Relaxed structures: Mo2CuAl5

One point defect at a time was put into Mo2CuAl5: Al vacancy (next to 6 Al, 2 Cu and 4 Mo); Cu-on-Mo antisite (next to 12 Al); B interstitial. The perfect cell has 32 atoms. Its lattice was held, and the atoms relaxed.

Mo2CuAl5 (P4/mmm), relaxed in PBEsol (VASP):
{"group": "P4/mmm", "cell": {"a": 3.747, "c": 8.216}, "sites": [["Al", "1c", 0.5, 0.5, 0], ["Al", "4i", 0, 0.5, 0.2624], ["Cu", "1b", 0, 0, 0.5], ["Mo", "1a", 0, 0, 0], ["Mo", "1d", 0.5, 0.5, 0.5]]}

A neutral Al vacancy (next to 6 Al, 2 Cu and 4 Mo) in Mo2CuAl5 (P4/mmm), 32-atom cell, relaxed in PBEsol (VASP):
{"group": "Imm2", "cell": {"a": 7.495, "b": 7.495, "c": 16.431}, "sites": [["Al", "2a", 0, 0, 0.1184], ["Al", "2a", 0, 0, 0.6177], ["Al", "2a", 0, 0, 0.8806], ["Al", "2b", 0, 0.5, 0.1195], ["Al", "2b", 0, 0.5, 0.3811], ["Al", "2b", 0, 0.5, 0.6194], ["Al", "2b", 0, 0.5, 0.8797], ["Al", "4d", 0, 0.243, 0.254], ["Al", "4d", 0, 0.2475, 0.7522], ["Al", "8e", 0.2369, 0.2322, 0.3814], ["Al", "8e", 0.2498, 0.2516, 0.6194], ["Cu", "4c", 0.2437, 0, 0.5004], ["Cu", "4c", 0.2468, 0, 0.9953], ["Mo", "4c", 0.2446, 0.5, 0.7471], ["Mo", "4c", 0.2471, 0.5, 0.249], ["Mo", "4d", 0, 0.2523, 0.9994], ["Mo", "4d", 0, 0.2546, 0.5022]]}

A neutral Cu-on-Mo antisite (next to 12 Al) in Mo2CuAl5 (P4/mmm), 32-atom cell, relaxed in PBEsol (VASP):
{"group": "I4/mmm", "cell": {"a": 7.495, "c": 16.431}, "sites": [["Al", "8h", 0.2445, 0.2445, 0], ["Al", "16n", 0, 0.2474, 0.3704], ["Al", "16n", 0, 0.255, 0.1317], ["Cu", "2a", 0, 0, 0], ["Cu", "4d", 0, 0.5, 0.25], ["Cu", "4e", 0, 0, 0.2442], ["Mo", "2b", 0, 0, 0.5], ["Mo", "4c", 0, 0.5, 0], ["Mo", "8f", 0.25, 0.25, 0.25]]}

A neutral B interstitial in Mo2CuAl5 (P4/mmm), 32-atom cell, relaxed in PBEsol (VASP):
{"group": "Immm", "cell": {"a": 7.495, "b": 7.495, "c": 16.431}, "sites": [["Al", "4i", 0, 0, 0.1279], ["Al", "4i", 0, 0, 0.3803], ["Al", "4j", 0, 0.5, 0.1234], ["Al", "4j", 0, 0.5, 0.3814], ["Al", "8l", 0, 0.2542, 0.2521], ["Al", "16o", 0.2499, 0.2465, 0.3807], ["B", "2a", 0, 0, 0], ["Cu", "4e", 0.2346, 0.5, 0.5], ["Cu", "4f", 0.2427, 0, 0.5], ["Mo", "4g", 0, 0.2672, 0], ["Mo", "4h", 0, 0.2468, 0.5], ["Mo", "8m", 0.2454, 0, 0.2486]]}
